Computed properties of HfSeCl2 (R3m)

HfSeCl2 was derived from HfSeH2 (R3m) by replacing H by Cl.

Structure relaxed by HSE06 in our DFT code. Also run on that structure: RPA@r2SCAN (VASP). Relaxed separately: r2SCAN (our DFT code).

Computing times, on virtual CPUs of a shared AMD EPYC server
Method | k-points | One run
HSE06 (our DFT code) | 7×7×7 | 70 s on 2 CPUs
r2SCAN (our DFT code) | 7×7×7 | 29 s on 1 CPU
GLLB-SC (GPAW) | 7×7×7 | not given
RS-DDH (VASP) | 4×4×4 | not given
RPA@r2SCAN (VASP) | n/a | not given
One run is the wall time to compute the 4-atom cell from scratch, at fixed geometry with those k-points, plus any analysis of its bands, orbitals and charges, which differs between methods. One run of RS-DDH (VASP) leaves out the run for its permittivity. The RPA's time for a cell covers about twenty starts of its program, on the primitive cell and several k-meshes, which count as one run.

The cell's proportions changed by 30% as it relaxed. A machine-learned potential finds that this structure, once disturbed, distorts and gains at least 577 meV per atom. The RPA's numerical error is about 5 meV per atom in a crystal with a clear gap and 15 in one without, or at times three times that, so it doesn't resolve smaller differences.

Property | HSE06 | r2SCAN | RPA@r2SCAN
Band gap (eV) | 2.39 | 1.74 | n/a
Formation energy (eV/atom) | −1.072 | −1.176 | −1.137
Volume per atom (Å³) | 20.18 | 20.48 | n/a
Harmonic-mean electron mass (m_e) | 0.615 | 0.613 | n/a
Harmonic-mean hole mass (m_e) | 0.68 | 0.69 | n/a

In HSE06 the gap is indirect. VdW-DF2 in the program VASP has no result, as it relaxes the crystal to another structure.

At 0 K, HSE06 finds it unstable against strain, though PBEsol in our DFT code finds no imaginary vibration at the zone centre.

The crystal is trigonal (R3m). Its primitive cell in JSON:
{"lattice_angstrom": [[2.26, 3.9145, 0.0], [-2.26, 3.9145, 0.0], [0.0, -2.6096, 4.5614]], "species": ["Cl", "Cl", "Se", "Hf"], "fractional": [[0.6641, 0.6641, 0.9924], [0.4143, 0.4143, 0.2428], [0.2017, 0.2017, 0.6052], [0.9994, 0.9994, 0.9981]]}